Relaxed structures: WMoS3Se

One point defect at a time was put into WMoS3Se: Se vacancy; Mo vacancy. The perfect cell has 36 atoms. Its lattice was held, and the atoms relaxed.

WMoS3Se (Cm), relaxed in PBE+D3(BJ) (VASP):
{"group": "Cm", "cell": {"a": 12.374, "b": 3.186, "c": 5.516, "beta": 98.34}, "sites": [["Mo", "2a", 0.4965, 0.5, 0.0007], ["S", "2a", 0.1237, 0, 0.3736], ["S", "2a", 0.3685, 0.5, 0.2917], ["S", "2a", 0.3712, 0, 0.7902], ["Se", "2a", 0.1373, 0.5, 0.8783], ["W", "2a", 0.4966, 0, 0.4968]]}

A neutral Se vacancy in WMoS3Se (Cm), 36-atom cell, relaxed in PBE+D3(BJ) (VASP):
35
Lattice="5.4228 -4.7793 5.4223 -5.4228 -4.7793 -5.4223 6.9513 4.7793 -5.5033" pbc="T T T"
S 2.743 0.051 -8.824
W 1.095 -1.571 -8.193
S 5.532 -3.186 -6.639
S -0.669 -1.588 -6.573
S 5.544 0.006 -6.641
S 5.544 3.18 -6.641
Se 2.557 -1.504 -6.145
Mo 6.916 -4.773 -5.488
Mo 0.754 -3.186 -5.455
Mo 6.916 -1.599 -5.488
Mo 6.935 1.593 -5.496
S 5.088 -4.76 -3.9
S -1.045 -3.186 -3.856
S 5.088 -1.613 -3.9
S 5.115 1.593 -3.907
S 2.016 -6.417 -3.503
S 2.016 0.045 -3.503
S 2.041 -3.186 -3.432
S 8.166 -1.644 -3.402
S 8.186 1.593 -3.445
W 0.373 -4.788 -2.756
W 0.373 -1.584 -2.756
W 6.518 -0.022 -2.771
W 6.459 -3.186 -2.724
S 4.666 -3.186 -1.18
S 4.753 -0.005 -1.15
Se 1.794 -7.965 -0.691
Se 1.809 -4.796 -0.667
Se 1.809 -1.577 -0.667
Se 7.979 -0.089 -0.722
Mo 6.11 -4.714 -0.083
Mo 6.11 -1.659 -0.083
S 4.341 -4.793 1.541
S 4.341 -1.579 1.541
W 5.766 -3.186 2.644

A neutral Mo vacancy in WMoS3Se (Cm), 36-atom cell, spin-polarized, relaxed in PBE+D3(BJ) (VASP):
35
Lattice="5.4228 -4.7793 5.4223 -5.4228 -4.7793 -5.4223 6.9513 4.7793 -5.5033" pbc="T T T"
S 2.785 -0.027 -8.906
W 1.116 -1.626 -8.189
S 5.507 -0.037 -6.682
S 5.507 3.223 -6.682
S 5.532 -3.186 -6.644
S -0.666 -1.575 -6.583
Se 2.566 -1.598 -6.112
Mo 6.915 -1.568 -5.522
Mo 0.706 -3.186 -5.443
S 5.132 -4.795 -3.905
S -1.115 -3.186 -3.853
S 5.132 -1.577 -3.905
S 5.148 1.593 -3.89
S 8.207 -1.566 -3.484
S 2.009 -6.365 -3.422
S 1.953 -3.186 -3.402
S 2.009 -0.007 -3.422
S 8.214 1.593 -3.405
W 6.558 -3.186 -2.801
W 6.539 0.033 -2.767
W 0.287 -4.814 -2.748
W 0.287 -1.559 -2.748
S 4.775 -3.186 -1.2
S 4.756 -0.018 -1.161
Se 1.8 -7.965 -0.682
Se 1.727 -4.683 -0.654
Se 8.014 -3.186 -0.725
Se 1.727 -1.689 -0.654
Se 7.989 0.005 -0.689
Mo 12.338 -0.025 -0.1
Mo 6.165 -4.767 -0.043
Mo 6.165 -1.606 -0.043
S 4.341 -4.744 1.525
S 4.341 -1.628 1.525
W 5.773 -3.186 2.666
